Relaxed structures: Sc4Ir7Ge6

In Sc4Ir7Ge6, one Ge atom in 12 was replaced by Si, Zn or Ga. All runs used one cell of 34 atoms, in which the atoms and the lattice relaxed.

Sc4Ir7Ge6 (Im-3m), relaxed in r2SCAN+SOC:
{"group": "Im-3m", "cell": {"a": 8.144}, "sites": [["Ge", "12e", 0, 0, 0.3128], ["Ir", "2a", 0, 0, 0], ["Ir", "12d", 0, 0.25, 0.5], ["Sc", "8c", 0.25, 0.25, 0.25]]}

Sc4Ir7Ge6 (Im-3m), relaxed in HISS:
{"group": "Im-3m", "cell": {"a": 8.098}, "sites": [["Ge", "12e", 0, 0, 0.3134], ["Ir", "2a", 0, 0, 0], ["Ir", "12d", 0, 0.25, 0.5], ["Sc", "8c", 0.25, 0.25, 0.25]]}

Si substituting for Ge in Sc4Ir7Ge6 (Im-3m), 1 in 12, relaxed in r2SCAN:
{"group": "P4mm", "cell": {"a": 8.143, "c": 8.125}, "sites": [["Ge", "1a", 0, 0, 0.3083], ["Ge", "1b", 0.5, 0.5, 0.1849], ["Ge", "1b", 0.5, 0.5, 0.8094], ["Ge", "4e", 0, 0.3128, 0.0009], ["Ge", "4f", 0.187, 0.5, 0.5023], ["Ir", "1a", 0, 0, 0.9832], ["Ir", "1b", 0.5, 0.5, 0.4964], ["Ir", "2c", 0, 0.5, 0.2502], ["Ir", "2c", 0, 0.5, 0.7507], ["Ir", "4e", 0, 0.249, 0.5008], ["Ir", "4f", 0.2503, 0.5, 0.9991], ["Sc", "4d", 0.2437, 0.2437, 0.7542], ["Sc", "4d", 0.2529, 0.2529, 0.2534], ["Si", "1a", 0, 0, 0.6733]]}

Si substituting for Ge in Sc4Ir7Ge6 (Im-3m), 1 in 12, relaxed in PBEsol:
{"group": "P4mm", "cell": {"a": 8.101, "c": 8.082}, "sites": [["Ge", "1a", 0, 0, 0.3058], ["Ge", "1b", 0.5, 0.5, 0.1859], ["Ge", "1b", 0.5, 0.5, 0.8078], ["Ge", "4e", 0, 0.3113, 0.0013], ["Ge", "4f", 0.1885, 0.5, 0.5026], ["Ir", "1a", 0, 0, 0.9831], ["Ir", "1b", 0.5, 0.5, 0.496], ["Ir", "2c", 0, 0.5, 0.2504], ["Ir", "2c", 0, 0.5, 0.7507], ["Ir", "4e", 0, 0.2489, 0.5005], ["Ir", "4f", 0.2502, 0.5, 0.9988], ["Sc", "4d", 0.2436, 0.2436, 0.7542], ["Sc", "4d", 0.2534, 0.2534, 0.2536], ["Si", "1a", 0, 0, 0.6752]]}

Si substituting for Ge in Sc4Ir7Ge6 (Im-3m), 1 in 12, relaxed in r2SCAN+SOC:
{"group": "P4mm", "cell": {"a": 8.14, "c": 8.122}, "sites": [["Ge", "1a", 0, 0, 0.3083], ["Ge", "1b", 0.5, 0.5, 0.1854], ["Ge", "1b", 0.5, 0.5, 0.8091], ["Ge", "4e", 0, 0.3125, 0.0009], ["Ge", "4f", 0.1873, 0.5, 0.5022], ["Ir", "1a", 0, 0, 0.9837], ["Ir", "1b", 0.5, 0.5, 0.4965], ["Ir", "2c", 0, 0.5, 0.25], ["Ir", "2c", 0, 0.5, 0.7507], ["Ir", "4e", 0, 0.249, 0.5009], ["Ir", "4f", 0.2504, 0.5, 0.9991], ["Sc", "4d", 0.2437, 0.2437, 0.7541], ["Sc", "4d", 0.2528, 0.2528, 0.2533], ["Si", "1a", 0, 0, 0.6736]]}

Si substituting for Ge in Sc4Ir7Ge6 (Im-3m), 1 in 12, relaxed in HSE06:
{"group": "P4mm", "cell": {"a": 8.122, "c": 8.106}, "sites": [["Ge", "1a", 0, 0, 0.3087], ["Ge", "1b", 0.5, 0.5, 0.1854], ["Ge", "1b", 0.5, 0.5, 0.8081], ["Ge", "4e", 0, 0.3126, 0.0012], ["Ge", "4f", 0.1869, 0.5, 0.5026], ["Ir", "1a", 0, 0, 0.9839], ["Ir", "1b", 0.5, 0.5, 0.4959], ["Ir", "2c", 0, 0.5, 0.2495], ["Ir", "2c", 0, 0.5, 0.7515], ["Ir", "4e", 0, 0.2495, 0.5005], ["Ir", "4f", 0.2508, 0.5, 0.9989], ["Sc", "4d", 0.2426, 0.2426, 0.7543], ["Sc", "4d", 0.2526, 0.2526, 0.2534], ["Si", "1a", 0, 0, 0.6722]]}

Si substituting for Ge in Sc4Ir7Ge6 (Im-3m), 1 in 12, relaxed in HISS:
{"group": "P4mm", "cell": {"a": 8.091, "c": 8.078}, "sites": [["Ge", "1a", 0, 0, 0.3098], ["Ge", "1b", 0.5, 0.5, 0.1856], ["Ge", "1b", 0.5, 0.5, 0.8079], ["Ge", "4e", 0, 0.3129, 0.0012], ["Ge", "4f", 0.1868, 0.5, 0.5024], ["Ir", "1a", 0, 0, 0.9847], ["Ir", "1b", 0.5, 0.5, 0.4959], ["Ir", "2c", 0, 0.5, 0.2492], ["Ir", "2c", 0, 0.5, 0.7516], ["Ir", "4e", 0, 0.2499, 0.5005], ["Ir", "4f", 0.251, 0.5, 0.9989], ["Sc", "4d", 0.2421, 0.2421, 0.7546], ["Sc", "4d", 0.252, 0.252, 0.2531], ["Si", "1a", 0, 0, 0.6715]]}

Zn substituting for Ge in Sc4Ir7Ge6 (Im-3m), 1 in 12, relaxed in r2SCAN:
{"group": "P4mm", "cell": {"a": 8.125, "c": 8.181}, "sites": [["Ge", "1a", 0, 0, 0.3242], ["Ge", "1b", 0.5, 0.5, 0.1885], ["Ge", "1b", 0.5, 0.5, 0.815], ["Ge", "4e", 0, 0.3109, 0.9977], ["Ge", "4f", 0.188, 0.5, 0.4972], ["Ir", "1a", 0, 0, 0.0205], ["Ir", "1b", 0.5, 0.5, 0.5025], ["Ir", "2c", 0, 0.5, 0.2492], ["Ir", "2c", 0, 0.5, 0.7489], ["Ir", "4e", 0, 0.25, 0.5019], ["Ir", "4f", 0.2489, 0.5, 0.0007], ["Sc", "4d", 0.2459, 0.2459, 0.2457], ["Sc", "4d", 0.2503, 0.2503, 0.7445], ["Zn", "1a", 0, 0, 0.7023]]}

Zn substituting for Ge in Sc4Ir7Ge6 (Im-3m), 1 in 12, relaxed in PBEsol:
{"group": "P4mm", "cell": {"a": 8.083, "c": 8.14}, "sites": [["Ge", "1a", 0, 0, 0.3227], ["Ge", "1b", 0.5, 0.5, 0.1905], ["Ge", "1b", 0.5, 0.5, 0.8139], ["Ge", "4e", 0, 0.3094, 0.9972], ["Ge", "4f", 0.1892, 0.5, 0.4971], ["Ir", "1a", 0, 0, 0.0204], ["Ir", "1b", 0.5, 0.5, 0.5029], ["Ir", "2c", 0, 0.5, 0.249], ["Ir", "2c", 0, 0.5, 0.7489], ["Ir", "4e", 0, 0.2497, 0.5022], ["Ir", "4f", 0.249, 0.5, 0.001], ["Sc", "4d", 0.2458, 0.2458, 0.2458], ["Sc", "4d", 0.2509, 0.2509, 0.7442], ["Zn", "1a", 0, 0, 0.7041]]}

Zn substituting for Ge in Sc4Ir7Ge6 (Im-3m), 1 in 12, relaxed in r2SCAN+SOC:
{"group": "P4mm", "cell": {"a": 8.121, "c": 8.179}, "sites": [["Ge", "1a", 0, 0, 0.3234], ["Ge", "1b", 0.5, 0.5, 0.1889], ["Ge", "1b", 0.5, 0.5, 0.8144], ["Ge", "4e", 0, 0.3105, 0.9977], ["Ge", "4f", 0.1884, 0.5, 0.4974], ["Ir", "1a", 0, 0, 0.0198], ["Ir", "1b", 0.5, 0.5, 0.5022], ["Ir", "2c", 0, 0.5, 0.2492], ["Ir", "2c", 0, 0.5, 0.7489], ["Ir", "4e", 0, 0.2501, 0.5018], ["Ir", "4f", 0.249, 0.5, 0.0007], ["Sc", "4d", 0.2458, 0.2458, 0.2458], ["Sc", "4d", 0.25, 0.25, 0.7449], ["Zn", "1a", 0, 0, 0.7023]]}

Zn substituting for Ge in Sc4Ir7Ge6 (Im-3m), 1 in 12, relaxed in HSE06:
{"group": "P4mm", "cell": {"a": 8.105, "c": 8.169}, "sites": [["Ge", "1a", 0, 0, 0.3256], ["Ge", "1b", 0.5, 0.5, 0.1889], ["Ge", "1b", 0.5, 0.5, 0.8166], ["Ge", "4e", 0, 0.3109, 0.9971], ["Ge", "4f", 0.1885, 0.5, 0.4966], ["Ir", "1a", 0, 0, 0.0233], ["Ir", "1b", 0.5, 0.5, 0.5038], ["Ir", "2c", 0, 0.5, 0.2496], ["Ir", "2c", 0, 0.5, 0.7483], ["Ir", "4e", 0, 0.2501, 0.5023], ["Ir", "4f", 0.2484, 0.5, 0.001], ["Sc", "4d", 0.2447, 0.2447, 0.2444], ["Sc", "4d", 0.2517, 0.2517, 0.7439], ["Zn", "1a", 0, 0, 0.7051]]}

Zn substituting for Ge in Sc4Ir7Ge6 (Im-3m), 1 in 12, relaxed in HISS:
{"group": "P4mm", "cell": {"a": 8.075, "c": 8.139}, "sites": [["Ge", "1a", 0, 0, 0.3248], ["Ge", "1b", 0.5, 0.5, 0.1886], ["Ge", "1b", 0.5, 0.5, 0.816], ["Ge", "4e", 0, 0.3113, 0.9974], ["Ge", "4f", 0.1889, 0.5, 0.497], ["Ir", "1a", 0, 0, 0.0224], ["Ir", "1b", 0.5, 0.5, 0.5034], ["Ir", "2c", 0, 0.5, 0.25], ["Ir", "2c", 0, 0.5, 0.7481], ["Ir", "4e", 0, 0.25, 0.5018], ["Ir", "4f", 0.2485, 0.5, 0.0007], ["Sc", "4d", 0.2443, 0.2443, 0.2441], ["Sc", "4d", 0.2506, 0.2506, 0.7451], ["Zn", "1a", 0, 0, 0.7042]]}

Ga substituting for Ge in Sc4Ir7Ge6 (Im-3m), 1 in 12, relaxed in r2SCAN:
{"group": "P4mm", "cell": {"a": 8.137, "c": 8.165}, "sites": [["Ga", "1a", 0, 0, 0.6959], ["Ge", "1a", 0, 0, 0.3195], ["Ge", "1b", 0.5, 0.5, 0.1883], ["Ge", "1b", 0.5, 0.5, 0.815], ["Ge", "4e", 0, 0.3121, 0.9985], ["Ge", "4f", 0.1875, 0.5, 0.4981], ["Ir", "1a", 0, 0, 0.0107], ["Ir", "1b", 0.5, 0.5, 0.5021], ["Ir", "2c", 0, 0.5, 0.2495], ["Ir", "2c", 0, 0.5, 0.7493], ["Ir", "4e", 0, 0.2501, 0.5015], ["Ir", "4f", 0.2494, 0.5, 0.0007], ["Sc", "4d", 0.247, 0.247, 0.2472], ["Sc", "4d", 0.2513, 0.2513, 0.7468]]}

Ga substituting for Ge in Sc4Ir7Ge6 (Im-3m), 1 in 12, relaxed in PBEsol:
{"group": "P4mm", "cell": {"a": 8.096, "c": 8.123}, "sites": [["Ga", "1a", 0, 0, 0.6979], ["Ge", "1a", 0, 0, 0.3183], ["Ge", "1b", 0.5, 0.5, 0.1902], ["Ge", "1b", 0.5, 0.5, 0.814], ["Ge", "4e", 0, 0.3106, 0.9981], ["Ge", "4f", 0.1889, 0.5, 0.4979], ["Ir", "1a", 0, 0, 0.0113], ["Ir", "1b", 0.5, 0.5, 0.5026], ["Ir", "2c", 0, 0.5, 0.2494], ["Ir", "2c", 0, 0.5, 0.7492], ["Ir", "4e", 0, 0.2499, 0.5017], ["Ir", "4f", 0.2494, 0.5, 0.0009], ["Sc", "4d", 0.2469, 0.2469, 0.2472], ["Sc", "4d", 0.252, 0.252, 0.7464]]}

Ga substituting for Ge in Sc4Ir7Ge6 (Im-3m), 1 in 12, relaxed in r2SCAN+SOC:
{"group": "P4mm", "cell": {"a": 8.135, "c": 8.162}, "sites": [["Ga", "1a", 0, 0, 0.696], ["Ge", "1a", 0, 0, 0.3187], ["Ge", "1b", 0.5, 0.5, 0.1885], ["Ge", "1b", 0.5, 0.5, 0.8146], ["Ge", "4e", 0, 0.3119, 0.9985], ["Ge", "4f", 0.1879, 0.5, 0.4982], ["Ir", "1a", 0, 0, 0.0102], ["Ir", "1b", 0.5, 0.5, 0.5019], ["Ir", "2c", 0, 0.5, 0.2497], ["Ir", "2c", 0, 0.5, 0.7491], ["Ir", "4e", 0, 0.25, 0.5013], ["Ir", "4f", 0.2494, 0.5, 0.0006], ["Sc", "4d", 0.2471, 0.2471, 0.2473], ["Sc", "4d", 0.2511, 0.2511, 0.7471]]}

Ga substituting for Ge in Sc4Ir7Ge6 (Im-3m), 1 in 12, relaxed in HSE06:
{"group": "P4mm", "cell": {"a": 8.117, "c": 8.15}, "sites": [["Ga", "1a", 0, 0, 0.6977], ["Ge", "1a", 0, 0, 0.3196], ["Ge", "1b", 0.5, 0.5, 0.1879], ["Ge", "1b", 0.5, 0.5, 0.8163], ["Ge", "4e", 0, 0.3124, 0.9982], ["Ge", "4f", 0.1881, 0.5, 0.4978], ["Ir", "1a", 0, 0, 0.0121], ["Ir", "1b", 0.5, 0.5, 0.5027], ["Ir", "2c", 0, 0.5, 0.2504], ["Ir", "2c", 0, 0.5, 0.7483], ["Ir", "4e", 0, 0.2498, 0.5017], ["Ir", "4f", 0.2488, 0.5, 0.0007], ["Sc", "4d", 0.2465, 0.2465, 0.2462], ["Sc", "4d", 0.252, 0.252, 0.747]]}

Ga substituting for Ge in Sc4Ir7Ge6 (Im-3m), 1 in 12, relaxed in HISS:
{"group": "P4mm", "cell": {"a": 8.087, "c": 8.12}, "sites": [["Ga", "1a", 0, 0, 0.697], ["Ge", "1a", 0, 0, 0.3186], ["Ge", "1b", 0.5, 0.5, 0.1867], ["Ge", "1b", 0.5, 0.5, 0.8163], ["Ge", "4e", 0, 0.313, 0.9987], ["Ge", "4f", 0.1883, 0.5, 0.4983], ["Ir", "1a", 0, 0, 0.0111], ["Ir", "1b", 0.5, 0.5, 0.5021], ["Ir", "2c", 0, 0.5, 0.2513], ["Ir", "2c", 0, 0.5, 0.7477], ["Ir", "4e", 0, 0.2496, 0.5012], ["Ir", "4f", 0.2485, 0.5, 0.0004], ["Sc", "4d", 0.2468, 0.2468, 0.2459], ["Sc", "4d", 0.2513, 0.2513, 0.7481]]}
